Relaxed structures: NiO

One point defect at a time was put into NiO: O vacancy; Ni vacancy; F interstitial. The perfect cell has 28 atoms. Its lattice was held, and the atoms relaxed.

A neutral O vacancy in NiO (R-3m), 28-atom cell, spin-polarized, relaxed in PBEsol (VASP):
{"group": "R-3", "cell": {"a": 7.732, "c": 14.181}, "sites": [["Ni", "6c", 0, 0, 0.2523], ["Ni", "18f", 0.0455, 0.8239, 0.9198], ["Ni", "18f", 0.0505, 0.8102, 0.4175], ["O", "3b", 0, 0, 0.5], ["O", "18f", 0.0497, 0.8158, 0.1642], ["O", "18f", 0.0514, 0.8077, 0.666]]}

A neutral F interstitial in NiO (R-3m), 28-atom cell, spin-polarized, relaxed in PBEsol (VASP):
29
Lattice="0.0262 -6.1735 2.0404 2.0404 -0.0262 -6.1735 6.1735 2.0404 0.0262" pbc="T T T"
O 3.441 -2.666 -4.683
O 2.065 -4.458 -4.078
Ni 4.096 -4.234 -4.116
O 6.103 -4.07 -4.127
Ni 1.887 -2.004 -4.142
Ni 6.402 -2.03 -4.062
O 2.122 0.044 -4.093
Ni 4.131 0.276 -4.104
O 6.171 0.338 -4.115
F 4.679 -1.46 -3.615
Ni 2.116 -4.073 -2.134
O 4.15 -3.921 -2.066
Ni 6.22 -3.914 -2.063
O 2.125 -1.985 -2.105
Ni 2.06 0.032 -2.063
Ni 6.163 0.074 -2.113
O 6.276 -1.966 -1.911
O 4.073 0.147 -1.936
Ni 4.167 -1.917 -1.844
O 2.147 -4.147 -0.198
O 6.041 0.024 -0.181
Ni 1.996 -2.094 -0.137
Ni 4.136 -4.021 0.011
O 6.194 -4.045 0.007
O 2.041 -0.063 0.027
Ni 6.14 1.919 0.043
O 4.089 -1.993 0.12
Ni 6.229 -2.002 0.09
Ni 4.061 0.073 0.062
